Sc4Sb2PS (Cmmm)

Sc4Sb2PS was built from Sc4Sb3S (Cmmm) by replacing 33.3% of the Sb by P in an ordered pattern.

The geometry is from r2SCAN (our DFT code, 500 eV cutoff) under symmetry constraints. Values from the hybrid HSE06 (our DFT code), PBEsol (our DFT code) and the machine-learned potential PET-MAD-S 1.6 follow a separate relaxation.

Computing times, on virtual CPUs of a shared AMD EPYC server
Method | k-points | One run
r2SCAN (our DFT code) | 6×6×10 | 76 s on 1 CPU
PBEsol (our DFT code) | 6×6×10 | 50 s on 1 CPU
LAK (VASP) | 6×6×10 | not given
HSE06 (our DFT code) | 5×5×8 | 60 s on 4 CPUs
PET-MAD-S 1.6 | n/a | under 1 s on 1 CPU
One run is the wall time to compute the 8-atom cell from scratch, at fixed geometry with those k-points, plus any analysis of its bands, orbitals and charges, which differs between methods.

The formation energy's elemental references include orthorhombic P and the S8 molecule. HSE06 tends to make a metal's bands too wide and its moments too large, so a GGA is often nearer to measurement. The density of states is a broadened average over interpolated bands, and can be 20% or more from the value at the Fermi level itself.

The crystal is orthorhombic (Cmmm). Its primitive cell in POSCAR format:
Sc4Sb2PS
1.0
3.9753 -5.6194 0
3.9753 5.6194 0
0 0 3.9639
S Sc P Sb
1 4 1 2
Direct
0 0 0.5
0.2599 0.2599 0
0.7401 0.7401 0
0.7449 0.2551 0.5
0.2551 0.7449 0.5
0.5 0.5 0.5
0 0.5 0
0.5 0 0

At 0 K, PBEsol finds no imaginary vibration at the zone centre. Its r2SCAN energy of mixing from Sc4Sb3S and Sc4P3S in the Cmmm structure is +86 meV/atom.

Property | r2SCAN | HSE06 | PBEsol | PET-MAD-S 1.6
Formation energy (eV/atom) | −1.432 | −1.405 | −1.280 | −1.438
Volume per atom (Å³) | 22.14 | 21.94 | 21.30 | 22.16
Bulk modulus (GPa) | 81 | 83 | 83 | 76
Density of states within 0.4 eV of E_F (states/eV per atom) | 0.32 | 0.26 | 0.32 | n/a
Shear modulus (GPa) | 51 | 52 | 49 | 50
Debye temperature from elasticity (K) | 392 | 397 | 382 | 390

It has no band gap in r2SCAN, and the states at the Fermi level are mainly Sc d. It has none in HSE06 either.